Relaxed structures: V2CdCl6

In V2CdCl6, every V atom was replaced by Nb or Ta. Each began in the structure of V2CdCl6, and the atoms and the lattice relaxed within its symmetry.

V2CdCl6 (C2/m), spin-polarized, not the ground state, relaxed in rVV10:
{"group": "C2/m", "cell": {"a": 13.082, "b": 3.725, "c": 8.642, "beta": 101.04}, "sites": [["Cd", "2a", 0, 0, 0], ["Cl", "4i", 0.0377, 0, 0.3177], ["Cl", "4i", 0.1475, 0.5, 0.0452], ["Cl", "4i", 0.1994, 0.5, 0.6333], ["V", "4i", 0.1682, 0.5, 0.3378]]}

V2CdCl6 (C2/m), spin-polarized, not the ground state, relaxed in r2SCAN+D3(BJ):
{"group": "C2/m", "cell": {"a": 13.211, "b": 3.68, "c": 8.629, "beta": 102.87}, "sites": [["Cd", "2a", 0, 0, 0], ["Cl", "4i", 0.038, 0, 0.314], ["Cl", "4i", 0.1441, 0.5, 0.0432], ["Cl", "4i", 0.2007, 0.5, 0.6324], ["V", "4i", 0.1682, 0.5, 0.3371]]}

V2CdCl6 (C2/m), spin-polarized, not the ground state, relaxed in HSE06+D3(BJ):
{"group": "C2/m", "cell": {"a": 12.991, "b": 3.669, "c": 8.538, "beta": 102.08}, "sites": [["Cd", "2a", 0, 0, 0], ["Cl", "4i", 0.0364, 0, 0.3149], ["Cl", "4i", 0.145, 0.5, 0.0415], ["Cl", "4i", 0.1993, 0.5, 0.6339], ["V", "4i", 0.1681, 0.5, 0.3372]]}

Nb2CdCl6 (C2/m), relaxed in r2SCAN+D3(BJ):
{"group": "C2/m", "cell": {"a": 14.095, "b": 3.336, "c": 8.563, "beta": 106.32}, "sites": [["Cd", "2a", 0, 0, 0], ["Cl", "4i", 0.0448, 0, 0.3211], ["Cl", "4i", 0.1475, 0.5, 0.0524], ["Cl", "4i", 0.1806, 0.5, 0.6517], ["Nb", "4i", 0.191, 0.5, 0.3712]]}

Nb2CdCl6 (C2/m), relaxed in HSE06+D3(BJ):
{"group": "C2/m", "cell": {"a": 13.844, "b": 3.29, "c": 8.421, "beta": 105.45}, "sites": [["Cd", "2a", 0, 0, 0], ["Cl", "4i", 0.0438, 0, 0.3232], ["Cl", "4i", 0.1492, 0.5, 0.0513], ["Cl", "4i", 0.1792, 0.5, 0.6529], ["Nb", "4i", 0.1911, 0.5, 0.3714]]}

Ta2CdCl6 (C2/m), relaxed in r2SCAN+D3(BJ):
{"group": "C2/m", "cell": {"a": 13.036, "b": 3.211, "c": 9.969, "beta": 90.5}, "sites": [["Cd", "2a", 0, 0, 0], ["Cl", "4i", 0.1004, 0, 0.3002], ["Cl", "4i", 0.1199, 0.5, 0.5844], ["Cl", "4i", 0.2079, 0, 0.8442], ["Ta", "4i", 0.234, 0.5, 0.3817]]}

Ta2CdCl6 (C2/m), relaxed in HSE06+D3(BJ):
{"group": "C2/m", "cell": {"a": 12.869, "b": 3.151, "c": 10.108, "beta": 92.8}, "sites": [["Cd", "2a", 0, 0, 0], ["Cl", "4i", 0.089, 0, 0.3057], ["Cl", "4i", 0.1224, 0.5, 0.5835], ["Cl", "4i", 0.2223, 0, 0.8386], ["Ta", "4i", 0.2277, 0.5, 0.3821]]}

Ta2CdCl6 (C2/m), held on the lattice of V2CdCl6, relaxed in rVV10:
{"group": "C2/m", "cell": {"a": 13.082, "b": 3.725, "c": 8.642, "beta": 101.04}, "sites": [["Cd", "2a", 0, 0, 0], ["Cl", "4i", 0.0555, 0, 0.3408], ["Cl", "4i", 0.1675, 0.5, 0.0849], ["Cl", "4i", 0.1684, 0.5, 0.6565], ["Ta", "4i", 0.2007, 0.5, 0.3802]]}

Ta2CdCl6 (C2/m), held on the lattice of V2CdCl6, relaxed in r2SCAN+D3(BJ):
{"group": "C2/m", "cell": {"a": 13.211, "b": 3.68, "c": 8.628, "beta": 102.87}, "sites": [["Cd", "2a", 0, 0, 0], ["Cl", "4i", 0.0483, 0, 0.3282], ["Cl", "4i", 0.1533, 0.5, 0.0741], ["Cl", "4i", 0.1757, 0.5, 0.6553], ["Ta", "4i", 0.2011, 0.5, 0.3859]]}

Ta2CdCl6 (C2/m), held on the lattice of V2CdCl6, relaxed in HSE06+D3(BJ):
{"group": "C2/m", "cell": {"a": 12.991, "b": 3.669, "c": 8.538, "beta": 102.07}, "sites": [["Cd", "2a", 0, 0, 0], ["Cl", "4i", 0.0483, 0, 0.3293], ["Cl", "4i", 0.1543, 0.5, 0.0736], ["Cl", "4i", 0.1743, 0.5, 0.6559], ["Ta", "4i", 0.2013, 0.5, 0.3857]]}
